Relaxed structures: AlZrTaO6

One point defect at a time was put into AlZrTaO6: O vacancy (site 3 of 3); Ta vacancy; O interstitial. The perfect cell has 36 atoms. Its lattice was held, and the atoms relaxed.

AlZrTaO6 (P42nm), relaxed in r2SCAN:
{"group": "P4_2nm", "cell": {"a": 4.669, "c": 9.172}, "sites": [["Al", "2a", 0, 0, 0.1658], ["O", "4c", 0.185, 0.185, 0.0055], ["O", "4c", 0.1975, 0.1975, 0.321], ["O", "4c", 0.2044, 0.2044, 0.6764], ["Ta", "2a", 0, 0, 0.8317], ["Zr", "2a", 0, 0, 0.4965]]}

AlZrTaO6 (P42nm), relaxed in PBEsol:
{"group": "P4_2nm", "cell": {"a": 4.667, "c": 9.152}, "sites": [["Al", "2a", 0, 0, 0.6658], ["O", "4c", 0.1856, 0.8144, 0.5055], ["O", "4c", 0.1975, 0.8025, 0.8214], ["O", "4c", 0.204, 0.796, 0.1761], ["Ta", "2a", 0, 0, 0.3318], ["Zr", "2a", 0, 0, 0.9964]]}

A neutral O vacancy (site 3 of 3) in AlZrTaO6 (P42nm), 36-atom cell, relaxed in r2SCAN:
35
Lattice="-4.6693 4.6693 0 -4.6693 -4.6693 0 4.6693 0 9.1721" pbc="T T T"
O -6.258 -1.368 0.038
O -7.828 1.405 0.044
O -3.301 1.589 0.038
O -6.074 3.159 0.044
Al -2.343 -2.327 1.511
Al -2.332 2.332 1.532
O -3.725 -0.945 1.553
O -0.984 0.984 1.577
O -5.629 0.96 1.668
O -3.704 3.704 1.717
O -3.28 -3.223 2.938
O -1.446 -1.389 2.938
O -6.06 -1.425 2.954
Ta -4.641 -0.028 3.038
Ta -0.096 0.096 2.991
O -3.245 1.391 2.954
Zr -2.322 -2.347 4.532
O -3.793 -0.876 4.637
O -5.525 0.856 4.647
O -0.886 0.886 4.631
Zr -2.394 2.394 4.553
O 0.836 -0.836 4.652
Al -4.653 -0.017 6.097
Al -0.019 0.019 6.091
O -1.39 -1.391 6.23
O -3.3 1.385 6.215
O 1.391 1.39 6.23
O -1.385 3.3 6.215
O -0.929 0.929 7.485
O -0.838 -3.831 7.641
Ta -2.248 -2.421 7.617
O 0.912 -0.912 7.573
Ta -2.356 2.356 7.629
Zr -4.388 -0.281 9.052
Zr -0.073 0.073 9.134

A neutral O vacancy (site 3 of 3) in AlZrTaO6 (P42nm), 36-atom cell, relaxed in PBEsol:
35
Lattice="-4.6667 4.6667 0 -4.6667 -4.6667 0 4.6667 0 9.1524" pbc="T T T"
O -6.328 -1.306 0.016
O -7.809 1.382 0.042
O -3.361 1.661 0.016
O -6.048 3.142 0.042
Al -2.35 -2.316 1.502
O -3.732 -0.935 1.503
O -0.974 0.974 1.513
Al -2.332 2.332 1.524
O -5.626 0.96 1.704
O -3.696 3.696 1.758
O -3.294 -3.207 2.929
O -6.034 -1.449 2.946
O -1.46 -1.372 2.929
O -3.218 1.368 2.946
Ta -4.607 -0.059 3.04
Ta -0.118 0.118 2.979
Zr -2.289 -2.378 4.511
Zr -2.402 2.402 4.543
O -3.763 -0.904 4.624
O 0.831 -0.831 4.631
O -5.5 0.833 4.647
O -0.892 0.892 4.62
Al -4.602 -0.064 6.115
Al -0.021 0.021 6.079
O -1.382 -1.403 6.207
O -3.304 1.398 6.201
O 1.403 1.382 6.207
O -1.398 3.304 6.201
O -0.937 0.937 7.448
Ta -2.212 -2.455 7.588
O 0.896 -0.896 7.591
Ta -2.375 2.375 7.61
O -0.845 -3.821 7.682
Zr -4.343 -0.324 9.059
Zr -0.13 0.13 9.122

A neutral O vacancy (site 3 of 3) in AlZrTaO6 (P42nm), 36-atom cell, relaxed in HSE06 (doubtful: this method may have relaxed the cell to another structure than the given one):
35
Lattice="-4.6639 4.6639 0 -4.6639 -4.6639 0 4.6639 0 9.1536" pbc="T T T"
O -3.188 -3.199 0.045
O -6.127 -1.477 0.048
O -1.465 -1.476 0.045
O -3.187 1.463 0.048
Al -2.319 -2.345 1.522
Al -2.323 2.323 1.529
O -3.71 -0.954 1.6
O -5.606 0.942 1.595
O -0.932 0.932 1.618
O -3.68 3.68 1.663
O -6.052 -1.427 2.945
O -3.237 1.388 2.945
O -3.249 -3.243 2.958
O -1.421 -1.415 2.958
Ta -4.662 -0.002 3.005
Ta 0.025 -0.025 3.016
Zr -2.313 2.313 4.546
Zr -2.352 -2.312 4.564
O 0.87 -0.87 4.649
O -3.821 -0.843 4.621
O -5.554 0.89 4.59
O -0.851 0.851 4.635
Al -4.719 0.055 6.01
Al -0.006 0.006 6.091
O -3.254 1.355 6.182
O -1.355 3.254 6.182
O -1.461 -1.339 6.252
O 1.339 1.461 6.252
O -0.793 -3.871 7.487
O 0.926 -0.926 7.495
O -0.916 0.916 7.536
Ta -2.322 2.322 7.614
Ta -2.495 -2.169 7.665
Zr -0.022 -4.642 9.08
Zr 0.024 -0.024 9.101

A neutral Ta vacancy in AlZrTaO6 (P42nm), 36-atom cell, spin-polarized, relaxed in r2SCAN:
35
Lattice="-4.6693 4.6693 0 -4.6693 -4.6693 0 4.6693 0 9.1721" pbc="T T T"
O -7.86 1.382 0.039
O -6.022 3.066 0.048
Zr -4.135 4.101 0.046
O -3.442 1.894 0.223
O -6.454 -1.006 0.34
O -3.736 -0.916 1.44
Al -2.378 -2.327 1.535
O -0.955 0.919 1.464
Al -2.285 2.278 1.581
O -5.685 0.923 1.735
O -3.679 3.699 2.008
O -1.513 -1.355 2.921
O -3.349 -3.159 2.961
O -5.994 -1.545 2.994
Ta -4.604 -0.133 2.979
Ta -0.161 0.194 3.013
O -3.211 1.3 2.977
Zr -2.225 -2.33 4.588
O -3.789 -0.91 4.608
O -5.557 0.794 4.604
Zr -2.476 2.399 4.576
O 0.683 -0.895 4.698
O -0.961 0.92 4.659
Al -4.669 -0.083 5.979
O 1.272 1.311 6.025
O -1.188 -1.387 6.096
Al -0.095 0.063 6.107
O -3.381 1.432 6.228
O -1.478 3.326 6.194
O -3.736 -0.967 7.294
O -0.99 0.963 7.444
O -0.62 -4.124 7.642
O 0.927 -0.808 7.647
Ta -2.453 2.393 7.67
Zr 0.01 0.365 9.097

A neutral Ta vacancy in AlZrTaO6 (P42nm), 36-atom cell, spin-polarized, relaxed in PBEsol:
35
Lattice="-4.6667 4.6667 0 -4.6667 -4.6667 0 4.6667 0 9.1524" pbc="T T T"
O -7.838 1.375 0.042
Zr -4.094 4.092 0
O -6.018 3.085 0.05
O -3.494 1.874 0.222
O -6.488 -1 0.325
O -3.734 -0.912 1.441
O -0.956 0.934 1.445
Al -2.281 2.291 1.545
Al -2.377 -2.316 1.568
O -5.684 0.953 1.743
O -3.687 3.679 1.996
O -1.494 -1.359 2.949
O -3.353 -3.175 2.952
O -5.993 -1.524 2.98
Ta -4.597 -0.114 2.995
Ta -0.189 0.176 2.998
O -3.199 1.32 2.955
O -3.781 -0.894 4.571
O -5.513 0.82 4.577
O -0.979 0.918 4.643
Zr -2.473 2.414 4.558
Zr -2.296 -2.389 4.74
O 0.778 -0.801 4.666
O -1.262 -1.329 6.03
Al -4.645 -0.057 5.974
O 1.262 1.246 5.996
Al -0.097 0.049 6.107
O -3.356 1.44 6.194
O -1.455 3.317 6.178
O -3.667 -1.003 7.228
O -1.001 0.968 7.439
O 0.873 -0.855 7.644
O -0.552 -4.169 7.654
Ta -2.434 2.407 7.665
Zr -0.063 0.306 9.091

A neutral O interstitial in AlZrTaO6 (P42nm), 36-atom cell, relaxed in r2SCAN:
37
Lattice="-4.6693 4.6693 0 -4.6693 -4.6693 0 4.6693 0 9.1721" pbc="T T T"
O -3.277 -3.118 0.102
O -6.124 -1.512 0.087
O -1.545 -1.41 0.094
Zr -0.176 0.2 0.073
O -3.199 1.449 0.09
O -3.696 3.855 1.541
Al -2.336 -2.328 1.554
O -5.67 0.904 1.572
Al -2.4 2.42 1.551
O -3.754 -0.963 1.708
O -0.998 0.988 1.799
O -3.423 1.61 2.837
O -1.278 -1.496 2.912
O -3.204 -3.242 3.033
O -6.175 -1.374 3.043
Ta -4.812 0.012 3.022
Ta 0.093 -0.044 3.097
O -3.126 -0.272 4.221
Zr -2.239 -2.269 4.589
Zr -2.502 2.076 4.57
O 0.815 -0.923 4.7
O -5.461 0.912 4.699
O -0.816 0.901 4.672
O -4.062 -1.109 4.964
Al 0.015 0.026 6.142
O 1.395 1.376 6.229
O -1.485 3.279 6.21
O -1.459 -1.31 6.284
Al -4.849 0.017 6.273
O -3.335 1.309 6.338
O 0.897 -0.93 7.516
O -1.02 -3.702 7.568
O -0.9 0.948 7.605
Ta -2.49 -2.259 7.673
O -3.888 -0.915 7.68
Ta -2.305 2.327 7.665
Zr 0.069 -0.101 9.148

A neutral O interstitial in AlZrTaO6 (P42nm), 36-atom cell, relaxed in PBEsol:
37
Lattice="-4.6667 4.6667 0 -4.6667 -4.6667 0 4.6667 0 9.1524" pbc="T T T"
O -3.287 -3.11 0.096
O -6.11 -1.519 0.082
O -1.549 -1.399 0.094
Zr -0.195 0.22 0.076
O -3.193 1.437 0.093
Al -2.399 2.426 1.549
O -3.699 3.862 1.517
Al -2.332 -2.336 1.55
O -5.664 0.894 1.55
O -3.757 -0.969 1.718
O -0.995 0.988 1.812
O -3.433 1.615 2.829
O -1.271 -1.503 2.903
O -3.192 -3.248 3.038
O -6.184 -1.37 3.048
Ta -4.815 0.02 3.018
Ta 0.106 -0.052 3.091
O -3.116 -0.257 4.208
Zr -2.227 -2.253 4.579
Zr -2.505 2.065 4.561
O 0.811 -0.935 4.694
O -5.456 0.922 4.692
O -0.818 0.899 4.656
O -4.052 -1.101 4.941
Al 0.013 0.029 6.129
O 1.393 1.384 6.202
O -1.481 3.266 6.178
O -1.466 -1.304 6.278
Al -4.847 0.016 6.262
O -3.326 1.302 6.33
O -1.03 -3.699 7.548
O 0.906 -0.93 7.491
O -0.889 0.945 7.605
Ta -2.292 2.324 7.648
Ta -2.503 -2.258 7.657
O -3.9 -0.913 7.676
Zr 0.087 -0.124 9.131

A neutral O interstitial in AlZrTaO6 (P42nm), 36-atom cell, relaxed in HSE06:
37
Lattice="-4.6639 4.6639 0 -4.6639 -4.6639 0 4.6639 0 9.1536" pbc="T T T"
O -3.265 -3.124 0.1
O -6.125 -1.498 0.084
O -1.532 -1.418 0.091
Zr -0.151 0.172 0.071
O -3.206 1.457 0.086
Al -2.393 2.41 1.549
Al -2.339 -2.318 1.551
O -5.659 0.903 1.582
O -3.693 3.848 1.553
O -3.753 -0.95 1.687
O -0.99 0.976 1.775
O -3.408 1.602 2.842
O -1.282 -1.491 2.915
O -3.21 -3.23 3.026
O -6.156 -1.38 3.038
Ta -4.796 0.007 3.017
Ta 0.08 -0.039 3.092
O -3.128 -0.292 4.221
Zr -2.244 -2.279 4.58
Zr -2.491 2.09 4.561
O 0.822 -0.914 4.686
O -5.463 0.905 4.685
O -0.82 0.898 4.66
O -4.052 -1.102 4.952
Al 0.014 0.025 6.129
O 1.399 1.375 6.219
O -1.489 3.277 6.201
O -1.453 -1.322 6.262
Al -4.846 0.019 6.261
O -3.333 1.323 6.313
O 0.891 -0.924 7.518
O -1.014 -3.702 7.568
O -0.909 0.946 7.582
Ta -2.317 2.331 7.65
Ta -2.475 -2.26 7.658
O -3.874 -0.912 7.657
Zr 0.045 -0.073 9.129
